Relaxed structures: SrAl2ZrO6

In SrAl2ZrO6, every Sr atom was replaced by Ca, Ba or Pb. Each began in the structure of SrAl2ZrO6, and the atoms and the lattice relaxed within its symmetry.

BaAl2ZrO6 (I-42m), unstable to distortion according to a learned potential, relaxed in PBE (VASP):
{"group": "I-42m", "cell": {"a": 5.386, "c": 7.647}, "sites": [["Al", "4d", 0, 0.5, 0.25], ["Ba", "2b", 0, 0, 0.5], ["O", "4c", 0, 0.5, 0], ["O", "8i", 0.1846, 0.1846, 0.7901], ["Zr", "2a", 0, 0, 0]]}

BaAl2ZrO6 (I-42m), held on the lattice of SrAl2ZrO6, relaxed in PBE (VASP):
{"group": "I-42m", "cell": {"a": 5.261, "c": 7.54}, "sites": [["Al", "4d", 0, 0.5, 0.25], ["Ba", "2b", 0, 0, 0.5], ["O", "4c", 0, 0.5, 0], ["O", "8i", 0.1868, 0.1868, 0.7881], ["Zr", "2a", 0, 0, 0]]}
